Cubic MnNi2O4 from first principles

MnNi2O4 was built from FeNi2O4 (Imma) by replacing Fe by Mn.

PBE: plane-wave DFT (GPAW), gave the structure
SevenNet-l3i5: machine-learned potential, relaxed for itself
PBEsol: plane-wave DFT (Quantum ESPRESSO), at the PBE geometry

Computing times, on virtual CPUs of a shared server
Method | k-points | One run
PBE (GPAW) | 7×7×7 | 5.8 min on 8 CPUs
PBEsol (Quantum ESPRESSO) | 7×7×7 | not given
SevenNet-l3i5 | n/a | under 1 s on 1 CPU
One run is the wall time to compute the 14-atom cell from scratch, at fixed geometry with those k-points, plus any analysis of its bands, orbitals and charges, which differs between methods.

PBE often misses the gap of magnetic compounds like this one. The formation energy's elemental references include antiferromagnetic fcc Mn. Bulk MnNi2O4 was computed with parallel spins. At its relaxed geometry under PBE, one antiparallel start ends about 60 meV per magnetic atom lower, so the moment, gap and stability given are not the ground state's. A review of the runs doubts the formation energy from PBEsol (Quantum ESPRESSO), as the result may owe much to the strain of another method's geometry.

Property | Method and value
Formation energy (eV/atom) | PBE gives −0.967
Spin moment per atom (μB) | PBE gives 1.00, PBEsol gives 0.14
Volume per atom (Å³) | PBE gives 10.26, SevenNet-l3i5 gives 10.41
Bulk modulus (GPa) | SevenNet-l3i5 gives 149

It has no band gap in PBE, and the states at the Fermi level are mainly Ni d, O p and Mn d.

At 0 K, SevenNet-l3i5 finds no imaginary vibration at the zone centre.

The crystal is cubic (Fd-3m). Its primitive cell in fractional coordinates:
a, b, c = 5.878, 5.878, 5.878 Å; α, β, γ = 60°, 60°, 60°
O 0.7587 0.7587 0.7239
O 0.7761 0.2413 0.7413
O 0.2413 0.2413 0.2761
O 0.2413 0.7761 0.7413
O 0.2413 0.2413 0.7413
O 0.2239 0.7587 0.2587
O 0.7587 0.7587 0.2587
O 0.7587 0.2239 0.2587
Mn 0.375 0.375 0.875
Mn 0.625 0.625 0.125
Ni 0.5 0 0.5
Ni 0 0.5 0.5
Ni 0 0 0.5
Ni 0 0 0